Crystal record: MnCoVO4 (C2/m)

The starting structure is that of CuMnVO4 (Cmcm), with Cu replaced by Co.

Method
VASP relaxed the atoms and the lattice in PBE+U, with PBE PAW potentials (O, V_pv, Mn_pv, Co), a 520 eV cutoff, Gaussian smearing of 0.05 eV, U = 3.25 eV on V d, U = 3.9 eV on Mn d, U = 3.32 eV on Co d and 5×5×4 k-points along the computed cell's own vectors. r2SCAN was run once at that geometry, with no U, from the same starting spins. The spins are collinear and spin–orbit coupling is left out, so no moment has an orbital part. An atom's moment is the part within a sphere round it, so the atoms' moments needn't add up to the cell's. In a test, such moments on V to Ni lay typically 0.2 to 0.4 μB from measured ordered moments. In a test, a search of spin orders like the one below ended with antiparallel spins for three in four known antiferromagnets, and with parallel ones for seven in eight ferromagnets.

Computing times, on virtual CPUs of a shared Intel Xeon server
Method | k-points | Work | Runs | Total CPU time
PBE+U (VASP) | 5×5×4 | 1 cell of 14 atoms, relaxed | 16 | 3.7 h
r2SCAN (VASP) | 5×5×4 | 1 cell of 14 atoms, fixed geometry | 1 | 34 min
A total includes any relaxation, mostly from another method's geometry, and further runs for band edges, spin states, other properties or references, whose cells and meshes can differ.

The relaxed crystal lies within 0.1 Å of the higher symmetry Cmcm. In a test of crystals so near a higher symmetry, about one in twenty had stopped over 1 meV per atom short of its minimum. The PBE+U formation energy is against the pure elements, each relaxed by the same method but with no U on V, Mn or Co. It includes the fitted corrections of Wang et al. (2021) that the Materials Project uses: −0.687 eV for each O, −1.700 eV for each V, −1.668 eV for each Mn and −1.638 eV for each Co. In a test on known compounds, such values lay typically 0.05 eV per atom from measured enthalpies, and over 0.18 in one case of ten. It doesn't show whether the crystal is stable against other compounds.

Structure
The crystal is monoclinic (C2/m). Its 14-atom cell in fractional coordinates:
a, b, c = 5.403, 5.403, 6.425 Å; α, β, γ = 89.91°, 90.09°, 113.89°
O 0.7573 0.2427 0.4872
O 0.241 0.759 0.9872
O 0.2427 0.7573 0.5128
O 0.759 0.241 0.0128
O 0.7483 0.7223 0.2484
O 0.2517 0.2777 0.7516
O 0.2777 0.2517 0.2484
O 0.7223 0.7483 0.7516
V 0.6561 0.3439 0.2492
V 0.3439 0.6561 0.7508
Mn 0 0 0
Mn 0 0 0.5
Co 0.3519 0.6481 0.2498
Co 0.6481 0.3519 0.7502

Spin moments in μB, in the same order of atoms:
PBE+U: 0.07 0.07 0.07 0.07 0.06 0.06 0.06 0.06 −0.97 −0.97 −4.59 4.63 2.62 2.62
r2SCAN: 0.09 0.08 0.09 0.08 0.07 0.07 0.07 0.07 −0.92 −0.92 −4.47 4.54 2.52 2.52

Results
Net spin moment of the 14-atom cell: PBE+U gives 4.00 μB, r2SCAN gives 4.00 μB
Formation energy: PBE+U gives −1.963 eV/atom
Volume: PBE+U gives 12.25 Å³ per atom

In PBE+U the state given has antiparallel spins that don't cancel, and a gap at the computed k-points. Its spins started with sizes of 3 μB on V, 5 μB on Mn and 0.6 μB on Co. The crystal was first relaxed from a start with parallel spins, and two other patterns of signs were then tried at that geometry. The lower lay 42 meV per atom of Co, Mn or V below the first state, so it was relaxed in its turn and is the one given. The first had parallel spins, with a net moment of 18.00 μB for this cell. An order that wasn't tried may lie lower. The relaxation kept the symmetry of the atoms and their starting spins. Any distortions of under 0.02 Å were then averaged out. The crystal started in the space group Cmcm and ended in C2/m. That change may belong to this one state at 0 K, and need not be seen in a sample.